Relaxed structures: CaHf4Zn5

Films of CaHf4Zn5 were cut with (110) or (101) faces. Each has the bulk's composition, and bare surfaces. Indices refer to the conventional cell of the ordered crystal (P4/mmm). On the cubic axes of the simpler crystal in which Ca and Hf aren't told apart, (110) is of the type {110} and (101) is of the type {510}. The in-plane lattice was held at the bulk's, and all atoms relaxed.

The (101) surface of CaHf4Zn5 (P4/mmm), 13.0 Å film, relaxed in r2SCAN:
40
Lattice="17.1017 0 0 0 3.3345 0 0 0 25.3682" pbc="T T F"
Zn 2.051 1.667 6.482
Hf 9.728 0 6.798
Hf 12.797 0 7.216
Zn 4.776 1.667 7.175
Ca 16.609 0 7.477
Zn 7.656 1.667 7.534
Hf 2.905 0 8.448
Zn 10.994 1.667 8.633
Zn 14.266 1.667 8.796
Hf 5.997 0 9.061
Hf 9.019 0 9.764
Zn 1.056 1.667 9.769
Hf 12.473 0 10.38
Zn 4.136 1.667 10.484
Ca 15.828 0 10.949
Zn 7.115 1.667 11.088
Zn 10.486 1.667 11.554
Hf 2.172 0 11.764
Zn 13.528 1.667 12.35
Hf 5.295 0 12.466
Hf 8.546 0 12.903
Zn 0.313 1.667 13.018
Hf 11.668 0 13.604
Zn 3.355 1.667 13.814
Zn 6.726 1.667 14.28
Ca 15.115 0 14.419
Zn 9.705 1.667 14.884
Hf 1.368 0 14.988
Hf 4.822 0 15.604
Zn 12.785 1.667 15.599
Hf 7.844 0 16.307
Zn 16.677 1.667 16.572
Zn 2.846 1.667 16.736
Hf 10.936 0 16.921
Zn 6.185 1.667 17.834
Ca 14.334 0 17.892
Hf 1.044 0 18.153
Zn 9.065 1.667 18.193
Hf 4.113 0 18.57
Zn 11.79 1.667 18.886

The (101) surface of CaHf4Zn5 (P4/mmm), 13.0 Å film, relaxed in PBEsol:
40
Lattice="16.9581 0 0 0 3.3116 0 0 0 25.3682" pbc="T T F"
Zn 2.044 1.656 6.555
Hf 9.68 0 6.851
Zn 4.741 1.656 7.175
Hf 12.71 0 7.281
Ca 16.486 0 7.511
Zn 7.574 1.656 7.52
Hf 2.91 0 8.516
Zn 10.905 1.656 8.688
Zn 14.191 1.656 8.848
Hf 5.947 0 9.065
Hf 8.921 0 9.765
Zn 1.044 1.656 9.796
Hf 12.382 0 10.392
Zn 4.137 1.656 10.519
Ca 15.706 0 10.968
Zn 7.031 1.656 11.079
Zn 10.392 1.656 11.534
Hf 2.176 0 11.783
Zn 13.422 1.656 12.361
Hf 5.26 0 12.491
Hf 8.465 0 12.878
Zn 0.303 1.656 13.007
Hf 11.549 0 13.585
Zn 3.333 1.656 13.834
Zn 6.694 1.656 14.289
Ca 14.977 0 14.401
Zn 9.587 1.656 14.849
Hf 1.343 0 14.976
Hf 4.803 0 15.604
Zn 12.681 1.656 15.572
Hf 7.777 0 16.303
Zn 16.491 1.656 16.52
Zn 2.82 1.656 16.681
Hf 10.815 0 16.852
Zn 6.151 1.656 17.848
Ca 14.197 0 17.857
Hf 1.015 0 18.087
Zn 8.984 1.656 18.194
Hf 4.044 0 18.518
Zn 11.68 1.656 18.814
